Computed properties of Na2LiGa3S3Se3 (P31c)

Na2LiGa3S3Se3 was modelled from LiGaSSe (P3m1; itself made from FeS by substitution) by replacing 66.7% of the Li by Na in an ordered pattern, then rearranging the Na and Li atoms into a pattern of space group P31c.

Method
PBE: plane-wave DFT (VASP), gave the structure
HSEsol: hybrid DFT (VASP), at the PBE geometry
SevenNet-l3i5: machine-learned potential, relaxed for itself

Computing times, on virtual CPUs of a shared server
Method | k-points | One run
PBE (VASP) | 4×4×2 | not given
rSCAN (GPAW) | 4×4×2 | 4.1 min on 8 CPUs
HSEsol (VASP) | 2×2×1 | not given
SevenNet-l3i5 | n/a | 1.5 s on 1 CPU
One run is the wall time to compute the 24-atom cell from scratch, at fixed geometry with those k-points, plus any analysis of its bands, orbitals and charges, which differs between methods.

The formation energy's elemental references include the S8 molecule. In PBE, the conduction edge lies off the points of symmetry and was only roughly located, which at times puts the electron mass 10% or more off.

Properties
Band gap (eV): PBE gives 0.97, HSEsol gives 1.72
Formation energy (eV/atom): PBE gives −0.759, SevenNet-l3i5 gives −0.771
Volume per atom (Å³): PBE gives 20.07, SevenNet-l3i5 gives 20.18
Bulk modulus (GPa): SevenNet-l3i5 gives 49
Harmonic-mean electron mass (m_e): PBE gives 0.429
Harmonic-mean hole mass (m_e): PBE gives 0.48

In PBE the gap is indirect; the valence edge is mainly Se p.

Stability
At 0 K, SevenNet-l3i5 finds no imaginary vibration at the zone centre. In PBE another ordering, of space group P31m, lies 3 meV/atom lower.

Structure
data_Na2LiGa3S3Se3
_symmetry_space_group_name_H-M 'P31c'
_symmetry_Int_Tables_number 159
_cell_length_a 6.434
_cell_length_b 6.434
_cell_length_c 13.437
_cell_angle_alpha 90
_cell_angle_beta 90
_cell_angle_gamma 120
loop_
_atom_site_label
_atom_site_fract_x
_atom_site_fract_y
_atom_site_fract_z
Na1 0 0 0.2483
Na2 0.6667 0.3333 0.2476
Li1 0.3333 0.6667 0.2633
S1 0.0075 0.3397 0.3863
Ga1 0 0 0.4898
Ga2 0.6667 0.3333 0.4875
Ga3 0.3333 0.6667 0.4914
Se1 0.3313 0.339 0.0977